Crystal record: MnAl2GeO6 (R3)

MnAl2GeO6 was modelled from MnTl2SnO6 (R3) by replacing Tl by Al, then replacing Sn by Ge.

Structure relaxed by HSE06 in our DFT code. Also run on that structure: G0W0@r2SCAN (VASP). Relaxed separately: r2SCAN (our DFT code).

Computing times, on virtual CPUs of a shared Intel Xeon server
Method | k-points | One run
HSE06 (our DFT code) | 3×3×3 | 1.7 min on 1 CPU
r2SCAN (our DFT code) | 7×7×7 | 3.1 min on 1 CPU
r2SCAN (our DFT code, second run) | 7×7×7 | 2 min on 1 CPU
HISS (our DFT code) | 3×3×3 | 1.8 min on 1 CPU
G0W0@r2SCAN (VASP) | 4×4×4 | not given
evGW0@r2SCAN (VASP) | 2×2×2 | not given
PBEsol+DMFT (w2dynamics) | 8×8×8 | not given
One run is the wall time to compute the 10-atom cell from scratch, at fixed geometry with those k-points, plus any analysis of its bands, orbitals and charges, which differs between methods. Semilocal runs correct the energies, forces and stresses of HSE06 (our DFT code) and HISS (our DFT code) for a coarse k-mesh, and a single run's time leaves them out. DMFT's k-points and times are for primitive cells, which can have fewer atoms, and one run covers its bands and all the iterations of its loop.

The G0W0@r2SCAN gap is rough, as its basis and k-mesh aren't fully converged. The formation energy's elemental references include antiferromagnetic fcc Mn. The HSE06 k-mesh is coarse, which can put its gap about 0.05 eV off. Bulk MnAl2GeO6 was computed with parallel spins. At its relaxed geometry under PBEsol, the lower of two antiparallel starts ends within 15 meV per magnetic atom, so the true order is left open.

Band gap (eV): HSE06 gives 4.01, G0W0@r2SCAN gives 4.50, r2SCAN gives 2.34
Formation energy (eV/atom): HSE06 gives −2.443, r2SCAN gives −2.554
Spin moment per atom (μB): HSE06 gives 0.50, r2SCAN gives 0.50
Volume per atom (Å³): HSE06 gives 9.31, r2SCAN gives 9.33
Bulk modulus (GPa): HSE06 gives 222, r2SCAN gives 222
Harmonic-mean electron mass (m_e): r2SCAN gives 0.382

The self-consistent evGW0@r2SCAN in the program VASP gives a band gap of 4.82 eV. Dynamical mean-field theory (PBEsol+DMFT in w2dynamics; U = 6.8 eV and J = 0.76 eV on Mn d; a static U of 8 eV on O p) describes the paramagnet at 600 K. Such results depend on U and J, and a gap is typically 0.6 eV off. The paramagnet is an insulator, whose gap is set by a wide band with few states. It has a gap of about 4.2 eV and unscreened d moments of up to 4.8 μB.

At 0 K, PBEsol in our DFT code finds no imaginary vibration at the zone centre.

The crystal is trigonal (R3). Its primitive cell in fractional coordinates:
a, b, c = 5.268, 5.268, 5.268 Å; α, β, γ = 55.72°, 55.72°, 55.72°
O 0.572 0.884 0.216
O 0.884 0.216 0.572
O 0.216 0.572 0.884
O 0.335 0.1213 0.6926
O 0.1213 0.6926 0.335
O 0.6926 0.335 0.1213
Mn 0.7631 0.7631 0.7631
Ge 0.2849 0.2849 0.2849
Al 0.9812 0.9812 0.9812
Al 0.487 0.487 0.487